Computed properties of PdNiCuAg (Cm)

PdNiCuAg was derived from PdNiAuAg (Cm; itself made from PdAu by substitution) by replacing Au by Cu.

PBE: plane-wave DFT, gave the structure
SevenNet-l3i5: machine-learned potential, relaxed for itself

Computing times, on virtual CPUs of a shared Intel Xeon (Granite Rapids) server
Method | k-points | Work | Runs | Total CPU time
PBE | 15×15×9 | 5 cells of 4 atoms, relaxed | 26 | 1.9 h
SevenNet-l3i5 | n/a | 5 cells of 4 atoms, relaxed, some with phonons and elastic constants | 193 | 2.8 min
This crystal was computed as one of a series. A total includes any relaxation, mostly from another method's geometry, and further runs for band edges, spin states, other properties or references, whose cells and meshes can differ.

The Fermi velocity is from interpolated bands, which at times puts it 10 to 20% too low. The density of states is a broadened average over interpolated bands, and can be 20% or more from the value at the Fermi level itself. The spins were started parallel, and another order may lie lower.

Property | Method and value
Formation energy (eV/atom) | PBE gives 0.102, SevenNet-l3i5 gives 0.097
Spin moment per atom (μB) | PBE gives 0.11
Volume per atom (Å³) | PBE gives 14.15, SevenNet-l3i5 gives 14.18
Bulk modulus (GPa) | SevenNet-l3i5 gives 142
Density of states at E_F (states/eV per atom) | PBE gives 0.93
Mean Fermi velocity (10⁵ m/s) | PBE gives 2.8

It has no band gap in PBE, and the states at the Fermi level are mainly Ni d.

At 0 K, SevenNet-l3i5 finds no imaginary vibration in a supercell of 32 atoms. In PBE it is unstable against its elements.

data_PdNiCuAg
_symmetry_space_group_name_H-M 'Cm'
_symmetry_Int_Tables_number 8
_cell_length_a 8.76
_cell_length_b 2.746
_cell_length_c 4.783
_cell_angle_alpha 90
_cell_angle_beta 100.31
_cell_angle_gamma 90
loop_
_atom_site_label
_atom_site_fract_x
_atom_site_fract_y
_atom_site_fract_z
Ni1 0.5031 0 0.5173
Pd1 0.2484 0 0.7436
Ag1 0.751 0 0.2474
Cu1 0.9975 0 0.9918